Relaxed structures: Ga7N3P3As

In Ga7N3P3As, every Ga atom was replaced by B, Al or In. Each began in the structure of Ga7N3P3As, and the atoms and the lattice relaxed within its symmetry.

Ga7N3P3As (Imm2), relaxed in PBEsol (VASP):
{"group": "Imm2", "cell": {"a": 3.608, "b": 3.609, "c": 34.871}, "sites": [["As", "2b", 0, 0.5, 0.2413], ["Ga", "2a", 0, 0, 0.0036], ["Ga", "2a", 0, 0, 0.14], ["Ga", "2a", 0, 0, 0.285], ["Ga", "2a", 0, 0, 0.4489], ["Ga", "2a", 0, 0, 0.5584], ["Ga", "2a", 0, 0, 0.697], ["Ga", "2a", 0, 0, 0.867], ["N", "2b", 0, 0.5, 0.5299], ["N", "2b", 0, 0.5, 0.6686], ["N", "2b", 0, 0.5, 0.9773], ["P", "2b", 0, 0.5, 0.0992], ["P", "2b", 0, 0.5, 0.4078], ["P", "2b", 0, 0.5, 0.8259]]}

B7N3P3As (Imm2), relaxed in PBEsol (VASP):
{"group": "Imm2", "cell": {"a": 2.962, "b": 2.969, "c": 29.341}, "sites": [["As", "2b", 0, 0.5, 0.2572], ["B", "2a", 0, 0, 0.1342], ["B", "2a", 0, 0, 0.3019], ["B", "2a", 0, 0, 0.4404], ["B", "2a", 0, 0, 0.5538], ["B", "2a", 0, 0, 0.7133], ["B", "2a", 0, 0, 0.8591], ["B", "2a", 0, 0, 0.9972], ["N", "2b", 0, 0.5, 0.5249], ["N", "2b", 0, 0.5, 0.8301], ["N", "2b", 0, 0.5, 0.9694], ["P", "2b", 0, 0.5, 0.0946], ["P", "2b", 0, 0.5, 0.3997], ["P", "2b", 0, 0.5, 0.6742]]}

Al7N3P3As (Imm2), relaxed in PBEsol (VASP):
{"group": "Imm2", "cell": {"a": 3.601, "b": 3.602, "c": 33.785}, "sites": [["Al", "2b", 0, 0.5, 0.005], ["Al", "2b", 0, 0.5, 0.1398], ["Al", "2b", 0, 0.5, 0.2835], ["Al", "2b", 0, 0.5, 0.4559], ["Al", "2b", 0, 0.5, 0.5542], ["Al", "2b", 0, 0.5, 0.6919], ["Al", "2b", 0, 0.5, 0.8698], ["As", "2a", 0, 0, 0.2379], ["N", "2a", 0, 0, 0.5276], ["N", "2a", 0, 0, 0.6658], ["N", "2a", 0, 0, 0.9822], ["P", "2a", 0, 0, 0.097], ["P", "2a", 0, 0, 0.4127], ["P", "2a", 0, 0, 0.8266]]}

In7N3P3As (Imm2), relaxed in PBEsol (VASP):
{"group": "Imm2", "cell": {"a": 3.938, "b": 3.941, "c": 37.814}, "sites": [["As", "2a", 0, 0, 0.2412], ["In", "2b", 0, 0.5, 0.0037], ["In", "2b", 0, 0.5, 0.1399], ["In", "2b", 0, 0.5, 0.2848], ["In", "2b", 0, 0.5, 0.4488], ["In", "2b", 0, 0.5, 0.5585], ["In", "2b", 0, 0.5, 0.6972], ["In", "2b", 0, 0.5, 0.867], ["N", "2a", 0, 0, 0.53], ["N", "2a", 0, 0, 0.6687], ["N", "2a", 0, 0, 0.9772], ["P", "2a", 0, 0, 0.0993], ["P", "2a", 0, 0, 0.4078], ["P", "2a", 0, 0, 0.8259]]}

Al7N3P3As (Imm2), held on the lattice of Ga7N3P3As, relaxed in r2SCAN (VASP):
{"group": "Imm2", "cell": {"a": 3.619, "b": 3.619, "c": 34.901}, "sites": [["Al", "2b", 0, 0.5, 0.131], ["Al", "2b", 0, 0.5, 0.3061], ["Al", "2b", 0, 0.5, 0.4445], ["Al", "2b", 0, 0.5, 0.5463], ["Al", "2b", 0, 0.5, 0.7162], ["Al", "2b", 0, 0.5, 0.8603], ["Al", "2b", 0, 0.5, 0.9955], ["As", "2a", 0, 0, 0.261], ["N", "2a", 0, 0, 0.5194], ["N", "2a", 0, 0, 0.8332], ["N", "2a", 0, 0, 0.9716], ["P", "2a", 0, 0, 0.0887], ["P", "2a", 0, 0, 0.4024], ["P", "2a", 0, 0, 0.6736]]}

Al7N3P3As (Imm2), held on the lattice of Ga7N3P3As, relaxed in PBEsol (VASP):
{"group": "Imm2", "cell": {"a": 3.608, "b": 3.61, "c": 34.865}, "sites": [["Al", "2a", 0, 0, 0.0047], ["Al", "2a", 0, 0, 0.1395], ["Al", "2a", 0, 0, 0.2839], ["Al", "2a", 0, 0, 0.4546], ["Al", "2a", 0, 0, 0.5548], ["Al", "2a", 0, 0, 0.693], ["Al", "2a", 0, 0, 0.8695], ["As", "2b", 0, 0.5, 0.2387], ["N", "2b", 0, 0.5, 0.5281], ["N", "2b", 0, 0.5, 0.6663], ["N", "2b", 0, 0.5, 0.9812], ["P", "2b", 0, 0.5, 0.0972], ["P", "2b", 0, 0.5, 0.4119], ["P", "2b", 0, 0.5, 0.8267]]}
